Relaxed structures: TiN

Biaxial strain was applied to TiN in the (001) plane. Positive strain is tensile. The atoms and the rest of the lattice relaxed, so that the only stress is the imposed one.

TiN (Fm-3m), -1% biaxial strain in the (001) plane, relaxed in PBEsol (VASP):
{"group": "I4/mmm", "cell": {"a": 2.945, "c": 4.224}, "sites": [["N", "2b", 0, 0, 0.5], ["Ti", "2a", 0, 0, 0]]}

TiN (Fm-3m), +1% biaxial strain in the (001) plane, relaxed in PBEsol (VASP):
{"group": "I4/mmm", "cell": {"a": 3.004, "c": 4.189}, "sites": [["N", "2b", 0, 0, 0.5], ["Ti", "2a", 0, 0, 0]]}

TiN (Fm-3m), +2% biaxial strain in the (001) plane, relaxed in PBEsol (VASP):
{"group": "I4/mmm", "cell": {"a": 3.034, "c": 4.171}, "sites": [["N", "2b", 0, 0, 0.5], ["Ti", "2a", 0, 0, 0]]}

TiN (Fm-3m), +2% biaxial strain in the (001) plane, other dimensions held, relaxed in PBEsol (VASP):
{"group": "I4/mmm", "cell": {"a": 3.034, "c": 4.206}, "sites": [["N", "2b", 0, 0, 0.5], ["Ti", "2a", 0, 0, 0]]}
